Relaxed structures: BiInSb4Te9

Biaxial strain was applied to a sheet of BiInSb4Te9 in its plane. Positive strain is tensile. Only the atoms relaxed in the strained cells.

A sheet of BiInSb4Te9, relaxed in PBEsol (VASP):
15
Lattice="11.231 0.0037 0 -0.8051 4.1718 0 0 0 20.4367" pbc="T T F"
Te 9.71 1.874 6.508
Te 5.524 3.23 6.538
Te 2.399 0.463 6.59
Bi 8.023 3.712 8.229
Sb 4.789 0.924 8.277
Sb 0.809 2.32 8.295
Te 0.01 0.002 10.242
Te 7.151 1.38 10.312
Te 3.251 2.791 10.26
Sb 2.427 0.468 12.22
Sb 9.633 1.859 12.206
In 5.608 3.246 12.23
Te 4.838 0.934 13.806
Te 8.003 3.708 13.847
Te 0.806 2.319 13.904

A sheet of BiInSb4Te9, -1.6% biaxial strain in its plane, relaxed in PBEsol (VASP):
15
Lattice="11.0501 0.0032 0 -0.7923 4.1055 0 0 0 20.4367" pbc="T T F"
Te 9.55 1.843 6.446
Te 2.353 0.454 6.532
Te 5.437 3.178 6.469
Sb 4.714 0.91 8.241
Bi 7.892 3.652 8.203
Sb 0.79 2.282 8.269
Te 0.006 0.001 10.244
Te 7.037 1.358 10.321
Te 3.199 2.747 10.256
Sb 2.39 0.461 12.248
Sb 9.479 1.829 12.244
In 5.52 3.194 12.252
Te 4.761 0.919 13.864
Te 7.877 3.649 13.912
Te 0.799 2.283 13.963

A sheet of BiInSb4Te9, -0.8% biaxial strain in its plane, relaxed in PBEsol (VASP):
15
Lattice="11.14 0.0032 0 -0.7987 4.1389 0 0 0 20.4367" pbc="T T F"
Te 9.629 1.858 6.477
Te 5.48 3.204 6.504
Te 2.376 0.458 6.561
Bi 7.957 3.682 8.217
Sb 4.751 0.917 8.259
Sb 0.799 2.301 8.282
Te 0.008 0.002 10.243
Te 7.093 1.369 10.317
Te 3.225 2.769 10.258
Sb 2.409 0.465 12.234
Sb 9.556 1.844 12.225
In 5.564 3.22 12.24
Te 4.8 0.926 13.834
Te 0.803 2.301 13.933
Te 7.94 3.679 13.879

A sheet of BiInSb4Te9, +0.8% biaxial strain in its plane, relaxed in PBEsol (VASP):
15
Lattice="11.3196 0.0033 0 -0.8116 4.2056 0 0 0 20.4367" pbc="T T F"
Te 9.788 1.889 6.539
Te 2.421 0.467 6.62
Te 5.566 3.255 6.571
Bi 8.087 3.742 8.243
Sb 4.826 0.931 8.295
Sb 0.818 2.339 8.309
Te 0.011 0.002 10.24
Te 7.208 1.391 10.307
Te 3.277 2.813 10.262
Sb 2.445 0.472 12.206
Sb 9.709 1.874 12.188
In 5.651 3.272 12.218
Te 4.876 0.941 13.777
Te 8.065 3.737 13.814
Te 0.809 2.337 13.874

A sheet of BiInSb4Te9, +1.6% biaxial strain in its plane, relaxed in PBEsol (VASP):
15
Lattice="11.4095 0.0033 0 -0.818 4.239 0 0 0 20.4367" pbc="T T F"
Te 2.445 0.472 6.649
Te 9.867 1.904 6.571
Te 5.608 3.281 6.604
Sb 4.863 0.939 8.313
Sb 0.827 2.358 8.322
Bi 8.151 3.771 8.257
Te 0.012 0.002 10.239
Te 7.265 1.402 10.303
Te 3.304 2.836 10.264
Sb 2.463 0.475 12.192
Sb 9.785 1.888 12.168
In 5.695 3.297 12.209
Te 4.914 0.948 13.749
Te 0.813 2.355 13.843
Te 8.129 3.767 13.781
